Relaxed structures: Zn2Al7

Films of Zn2Al7 with (10-10) faces were cut to different thicknesses. Each has the bulk's composition, and bare surfaces. Indices refer to the conventional cell of the ordered crystal (P-31m). On the cubic axes of the simpler crystal in which Al and Zn aren't told apart, (10-10) is of the type {110}. The in-plane lattice was held at the bulk's, and all atoms relaxed.

Zn2Al7 (P-31m), relaxed in r2SCAN+D3(BJ):
{"group": "P-31m", "cell": {"a": 4.822, "c": 6.886}, "sites": [["Al", "1a", 0, 0, 0], ["Al", "6k", 0, 0.3348, 0.3319], ["Zn", "2c", "1/3", "2/3", 0]]}

The (10-10) surface of Zn2Al7 (P-31m), 4.2 Å film, relaxed in r2SCAN:
9
Lattice="4.8534 0 0 0 6.9314 0 0 0 15.8348" pbc="T T F"
Al 1.598 2.309 6.491
Al 3.255 4.623 6.491
Zn 0 0 6.566
Al 2.427 0 7.917
Al 4.025 2.305 7.917
Al 0.829 4.626 7.917
Zn 0 0 9.269
Al 1.598 2.309 9.344
Al 3.255 4.623 9.344

The (10-10) surface of Zn2Al7 (P-31m), 4.2 Å film, relaxed in PBEsol:
9
Lattice="4.8646 0 0 0 6.9534 0 0 0 15.8348" pbc="T T F"
Al 1.6 2.314 6.485
Al 3.265 4.64 6.485
Zn 0 0 6.574
Al 2.432 0 7.917
Al 4.036 2.311 7.917
Al 0.829 4.643 7.917
Zn 0 0 9.261
Al 1.6 2.314 9.35
Al 3.265 4.64 9.35

The (10-10) surface of Zn2Al7 (P-31m), 4.2 Å film, relaxed in r2SCAN+D3(BJ):
9
Lattice="4.821 0 0 0 6.8886 0 0 0 15.8348" pbc="T T F"
Al 1.582 2.292 6.486
Al 3.239 4.596 6.486
Zn 0 0 6.558
Al 2.41 0 7.917
Al 3.993 2.294 7.917
Al 0.828 4.595 7.917
Zn 0 0 9.276
Al 1.582 2.292 9.348
Al 3.239 4.596 9.348

The (10-10) surface of Zn2Al7 (P-31m), 8.5 Å film, relaxed in r2SCAN:
18
Lattice="4.8534 0 0 0 6.9314 0 0 0 20.0637" pbc="T T F"
Al 1.591 2.298 6.654
Al 3.262 4.633 6.654
Zn 0 0 6.782
Al 2.427 0 7.912
Al 4.035 2.283 7.922
Al 0.818 4.648 7.922
Zn 0 0 9.439
Al 1.604 2.302 9.386
Al 3.249 4.629 9.386
Zn 2.427 0 10.625
Al 4.031 2.302 10.678
Al 0.822 4.629 10.678
Al 1.609 2.283 12.142
Al 3.245 4.648 12.142
Al 0 0 12.152
Zn 2.427 0 13.282
Al 4.018 2.298 13.409
Al 0.835 4.633 13.409

The (10-10) surface of Zn2Al7 (P-31m), 8.5 Å film, relaxed in PBEsol:
18
Lattice="4.8646 0 0 0 6.9534 0 0 0 20.0637" pbc="T T F"
Al 1.589 2.304 6.638
Al 3.276 4.649 6.638
Zn 0 0 6.782
Al 2.432 0 7.905
Al 4.042 2.288 7.913
Al 0.822 4.665 7.913
Zn 0 0 9.44
Al 1.604 2.304 9.382
Al 3.261 4.649 9.382
Zn 2.432 0 10.623
Al 4.036 2.304 10.681
Al 0.828 4.649 10.681
Al 0 0 12.159
Al 1.61 2.288 12.15
Al 3.255 4.665 12.15
Zn 2.432 0 13.282
Al 4.021 2.304 13.426
Al 0.844 4.649 13.426

The (10-10) surface of Zn2Al7 (P-31m), 8.5 Å film, relaxed in r2SCAN+D3(BJ):
18
Lattice="4.821 0 0 0 6.8886 0 0 0 20.0637" pbc="T T F"
Al 1.581 2.284 6.647
Al 3.24 4.604 6.647
Zn 0 0 6.772
Al 2.41 0 7.916
Al 4.008 2.27 7.926
Al 0.813 4.619 7.926
Zn 0 0 9.437
Al 1.592 2.288 9.384
Al 3.229 4.6 9.384
Zn 2.41 0 10.627
Al 4.003 2.288 10.68
Al 0.818 4.6 10.68
Al 0 0 12.148
Al 1.598 2.27 12.138
Al 3.223 4.619 12.138
Zn 2.41 0 13.291
Al 3.991 2.284 13.416
Al 0.83 4.604 13.416

The (10-10) surface of Zn2Al7 (P-31m), 12.7 Å film, relaxed in r2SCAN:
27
Lattice="4.8534 0 0 0 6.9314 0 0 0 24.2926" pbc="T T F"
Al 1.609 2.298 6.573
Al 3.244 4.633 6.573
Zn 0 0 6.718
Al 2.427 0 7.873
Al 4.048 2.296 7.902
Al 0.806 4.635 7.902
Zn 0 0 9.413
Al 1.614 2.302 9.354
Al 3.24 4.63 9.354
Al 4.046 2.31 10.714
Al 0.808 4.622 10.714
Zn 2.427 0 10.752
Al 0 0 12.146
Al 1.614 2.315 12.146
Al 3.24 4.616 12.146
Zn 2.427 0 13.54
Al 4.046 2.31 13.579
Al 0.808 4.622 13.579
Zn 0 0 14.879
Al 1.614 2.302 14.938
Al 3.24 4.63 14.938
Al 2.427 0 16.419
Al 4.048 2.296 16.39
Al 0.806 4.635 16.39
Zn 0 0 17.575
Al 1.609 2.298 17.719
Al 3.244 4.633 17.719

The (10-10) surface of Zn2Al7 (P-31m), 12.7 Å film, relaxed in PBEsol:
27
Lattice="4.8646 0 0 0 6.9534 0 0 0 24.2926" pbc="T T F"
Al 1.612 2.301 6.562
Al 3.253 4.652 6.562
Zn 0 0 6.731
Al 2.432 0 7.879
Al 4.059 2.301 7.895
Al 0.805 4.652 7.895
Zn 0 0 9.419
Al 1.617 2.302 9.353
Al 3.247 4.651 9.353
Al 4.054 2.311 10.713
Al 0.811 4.642 10.713
Zn 2.432 0 10.755
Al 0 0 12.146
Al 1.619 2.315 12.146
Al 3.246 4.638 12.146
Zn 2.432 0 13.537
Al 4.054 2.311 13.58
Al 0.811 4.642 13.58
Zn 0 0 14.874
Al 1.617 2.302 14.94
Al 3.247 4.651 14.94
Al 2.432 0 16.413
Al 4.059 2.301 16.398
Al 0.805 4.652 16.398
Zn 0 0 17.561
Al 1.612 2.301 17.731
Al 3.253 4.652 17.731

The (10-10) surface of Zn2Al7 (P-31m), 12.7 Å film, relaxed in r2SCAN+D3(BJ):
27
Lattice="4.821 0 0 0 6.8886 0 0 0 24.2926" pbc="T T F"
Al 1.596 2.284 6.577
Al 3.225 4.605 6.577
Zn 0 0 6.722
Al 2.41 0 7.89
Al 4.019 2.282 7.919
Al 0.802 4.606 7.919
Zn 0 0 9.42
Al 1.602 2.287 9.362
Al 3.219 4.601 9.362
Al 4.017 2.296 10.72
Al 0.804 4.593 10.72
Zn 2.41 0 10.758
Al 0 0 12.146
Al 1.603 2.301 12.146
Al 3.218 4.588 12.146
Zn 2.41 0 13.535
Al 4.017 2.296 13.572
Al 0.804 4.593 13.572
Zn 0 0 14.872
Al 1.602 2.287 14.93
Al 3.219 4.601 14.93
Al 2.41 0 16.403
Al 4.019 2.282 16.373
Al 0.802 4.606 16.373
Zn 0 0 17.571
Al 1.596 2.284 17.715
Al 3.225 4.605 17.715

The (10-10) surface of Zn2Al7 (P-31m), 16.9 Å film, relaxed in r2SCAN:
36
Lattice="4.8534 0 0 0 6.9314 0 0 0 28.5214" pbc="T T F"
Al 1.614 2.312 6.644
Al 3.239 4.62 6.644
Zn 0 0 6.804
Al 2.427 0 7.93
Al 4.044 2.299 7.941
Al 0.809 4.632 7.941
Al 1.614 2.303 9.404
Al 3.24 4.628 9.404
Zn 0 0 9.48
Al 4.037 2.319 10.748
Al 0.816 4.613 10.748
Zn 2.427 0 10.767
Al 0 0 12.175
Al 1.624 2.305 12.173
Al 3.23 4.626 12.173
Zn 2.427 0 13.537
Al 4.05 2.299 13.569
Al 0.803 4.632 13.569
Zn 0 0 14.985
Al 1.623 2.299 14.952
Al 3.23 4.632 14.952
Al 2.427 0 16.347
Al 4.05 2.305 16.349
Al 0.803 4.626 16.349
Zn 0 0 17.754
Al 1.61 2.319 17.774
Al 3.243 4.613 17.774
Zn 2.427 0 19.041
Al 4.041 2.303 19.117
Al 0.813 4.628 19.117
Al 0 0 20.591
Al 1.617 2.299 20.58
Al 3.236 4.632 20.58
Zn 2.427 0 21.717
Al 4.041 2.312 21.877
Al 0.812 4.62 21.877

The (10-10) surface of Zn2Al7 (P-31m), 16.9 Å film, relaxed in PBEsol:
36
Lattice="4.8646 0 0 0 6.9534 0 0 0 28.5214" pbc="T T F"
Al 1.613 2.316 6.613
Al 3.252 4.637 6.613
Zn 0 0 6.795
Al 2.432 0 7.912
Al 4.052 2.304 7.916
Al 0.812 4.65 7.916
Al 1.616 2.304 9.39
Al 3.249 4.649 9.39
Zn 0 0 9.473
Al 4.044 2.323 10.735
Al 0.821 4.631 10.735
Zn 2.432 0 10.761
Al 0 0 12.173
Al 1.63 2.308 12.165
Al 3.235 4.646 12.165
Zn 2.432 0 13.534
Al 4.059 2.302 13.568
Al 0.805 4.652 13.568
Zn 0 0 14.988
Al 1.627 2.302 14.954
Al 3.238 4.652 14.954
Al 2.432 0 16.348
Al 4.062 2.308 16.357
Al 0.802 4.646 16.357
Zn 0 0 17.761
Al 1.612 2.323 17.786
Al 3.253 4.631 17.786
Zn 2.432 0 19.048
Al 4.048 2.304 19.132
Al 0.817 4.649 19.132
Al 0 0 20.609
Al 1.62 2.304 20.606
Al 3.245 4.65 20.606
Zn 2.432 0 21.727
Al 4.045 2.316 21.909
Al 0.82 4.637 21.909

The (10-10) surface of Zn2Al7 (P-31m), 16.9 Å film, relaxed in r2SCAN+D3(BJ):
36
Lattice="4.821 0 0 0 6.8886 0 0 0 28.5214" pbc="T T F"
Al 1.603 2.295 6.667
Al 3.218 4.593 6.667
Zn 0 0 6.824
Al 2.41 0 7.965
Al 4.017 2.285 7.973
Al 0.804 4.603 7.973
Al 1.603 2.289 9.429
Al 3.218 4.6 9.429
Zn 0 0 9.502
Zn 2.41 0 10.791
Al 4.01 2.303 10.769
Al 0.811 4.585 10.769
Al 0 0 12.187
Al 1.612 2.29 12.185
Al 3.208 4.598 12.185
Zn 2.41 0 13.543
Al 4.022 2.284 13.573
Al 0.799 4.604 13.573
Al 1.611 2.284 14.949
Al 3.21 4.604 14.949
Zn 0 0 14.978
Al 2.41 0 16.335
Al 4.023 2.29 16.336
Al 0.798 4.598 16.336
Zn 0 0 17.731
Al 1.599 2.303 17.752
Al 3.222 4.585 17.752
Zn 2.41 0 19.019
Al 4.013 2.289 19.092
Al 0.808 4.6 19.092
Al 1.606 2.285 20.548
Al 3.215 4.603 20.548
Al 0 0 20.556
Zn 2.41 0 21.697
Al 4.014 2.295 21.854
Al 0.807 4.593 21.854
